Monoclinic Ta2Mn from first principles

This crystal was derived from V2Cu (P21/m) by replacing V by Ta, then replacing Cu by Mn.

How was it computed?
Our DFT code relaxed the cell in r2SCAN, with our DFT code's soft PAW datasets, plane waves to 500 eV, Gaussian smearing of 0.1 eV. A copy was also relaxed with the hybrid HSE06 (our DFT code) and PBEsol (our DFT code).

Computing times, on virtual CPUs of a shared AMD EPYC server
Method | k-points | One run
r2SCAN (our DFT code) | 15×9×5 | 90 s on 1 CPU
PBEsol (our DFT code) | 15×9×5 | 59 s on 1 CPU
r2SCAN (our DFT code, second run) | 15×9×5 | 66 s on 1 CPU
MS-B86bl (VASP) | 15×9×5 | not given
HISS (our DFT code) | 12×7×4 | 66 s on 4 CPUs
HSE06 (our DFT code) | 12×7×4 | 50 s on 4 CPUs
One run is the wall time to compute the 6-atom cell from scratch, at fixed geometry with those k-points, plus any analysis of its bands, orbitals and charges, which differs between methods.

A machine-learned potential finds that this structure, once disturbed, distorts and gains at least 25 meV per atom. The properties listed below are for a state with no moment on Mn. The formation energy's elemental references include antiferromagnetic fcc Mn. HSE06 tends to make a metal's bands too wide and its moments too large, so a GGA is often nearer to measurement. The density of states is a broadened average over interpolated bands, and can be 20% or more from the value at the Fermi level itself.

What does the calculation predict?
Property | Method and value
Formation energy (eV/atom) | r2SCAN gives 0.182, HSE06 gives 0.635, PBEsol gives 0.037
Volume per atom (Å³) | r2SCAN gives 15.59, HSE06 gives 15.64, PBEsol gives 15.29
Bulk modulus (GPa) | HSE06 gives 219, PBEsol gives 226
Density of states at E_F (states/eV per atom) | r2SCAN gives 0.83, HSE06 gives 0.61, PBEsol gives 0.92
Shear modulus (GPa) | PBEsol gives 54

It has no band gap in r2SCAN, and the states at the Fermi level are mainly Mn d and Ta d. It has none in HISS or HSE06 either.

What is known of its stability?
At 0 K, r2SCAN finds no imaginary vibration at the zone centre, though the machine-learned potential MACE-MPA-0 finds it unstable against strain. In r2SCAN it is unstable against its elements.

Where are the atoms?
The crystal is monoclinic (P21/m). Its primitive cell in POSCAR format:
Ta2Mn
1.0
2.8313 0 0.1179
0 4.3776 0
-0.191 0 7.5383
Ta Mn
4 2
Direct
0.9828 0.25 0.2211
0.0172 0.75 0.7789
0.6594 0.25 0.5924
0.3406 0.75 0.4076
0.3367 0.25 0.9152
0.6633 0.75 0.0848